Relaxed structures: HfNbAlC

The Nb and Hf atoms of HfNbAlC were arranged in different patterns on the sites that they share. All patterns used one cell of 16 atoms with 8 of these sites, and the atoms and the lattice relaxed.

HfNbAlC (P63mc), relaxed in PBEsol (Quantum ESPRESSO):
{"group": "P6_3mc", "cell": {"a": 3.145, "c": 14.172}, "sites": [["Al", "2b", "1/3", "2/3", 0.2456], ["C", "2a", 0, 0, 0.0033], ["Hf", "2b", "1/3", "2/3", 0.912], ["Nb", "2b", "1/3", "2/3", 0.589]]}

HfNbAlC (P3m1), relaxed in PBEsol (Quantum ESPRESSO):
{"group": "P3m1", "cell": {"a": 3.155, "c": 28.219}, "sites": [["Al", "1b", "1/3", "2/3", 0.1319], ["Al", "1b", "1/3", "2/3", 0.6239], ["Al", "1c", "2/3", "1/3", 0.3736], ["Al", "1c", "2/3", "1/3", 0.8749], ["C", "1a", 0, 0, 0.0033], ["C", "1a", 0, 0, 0.2529], ["C", "1a", 0, 0, 0.4949], ["C", "1a", 0, 0, 0.7456], ["Hf", "1b", "1/3", "2/3", 0.7911], ["Hf", "1b", "1/3", "2/3", 0.9584], ["Hf", "1c", "2/3", "1/3", 0.0486], ["Hf", "1c", "2/3", "1/3", 0.5405], ["Nb", "1b", "1/3", "2/3", 0.2958], ["Nb", "1b", "1/3", "2/3", 0.4517], ["Nb", "1c", "2/3", "1/3", 0.2104], ["Nb", "1c", "2/3", "1/3", 0.7025]]}

HfNbAlC (P-6m2), relaxed in r2SCAN (VASP):
{"group": "P-6m2", "cell": {"a": 3.185, "c": 28.207}, "sites": [["Al", "1e", "2/3", "1/3", 0], ["Al", "1f", "2/3", "1/3", 0.5], ["Al", "2h", "1/3", "2/3", 0.2429], ["C", "2g", 0, 0, 0.1214], ["C", "2g", 0, 0, 0.3716], ["Hf", "2h", "1/3", "2/3", 0.4161], ["Hf", "2i", "2/3", "1/3", 0.3261], ["Nb", "2h", "1/3", "2/3", 0.0782], ["Nb", "2i", "2/3", "1/3", 0.1642]]}

HfNbAlC (P-6m2), relaxed in PBEsol (Quantum ESPRESSO):
{"group": "P-6m2", "cell": {"a": 3.171, "c": 28.053}, "sites": [["Al", "1e", "2/3", "1/3", 0], ["Al", "1f", "2/3", "1/3", 0.5], ["Al", "2h", "1/3", "2/3", 0.2422], ["C", "2g", 0, 0, 0.121], ["C", "2g", 0, 0, 0.3711], ["Hf", "2h", "1/3", "2/3", 0.4159], ["Hf", "2i", "2/3", "1/3", 0.3256], ["Nb", "2h", "1/3", "2/3", 0.0782], ["Nb", "2i", "2/3", "1/3", 0.1634]]}
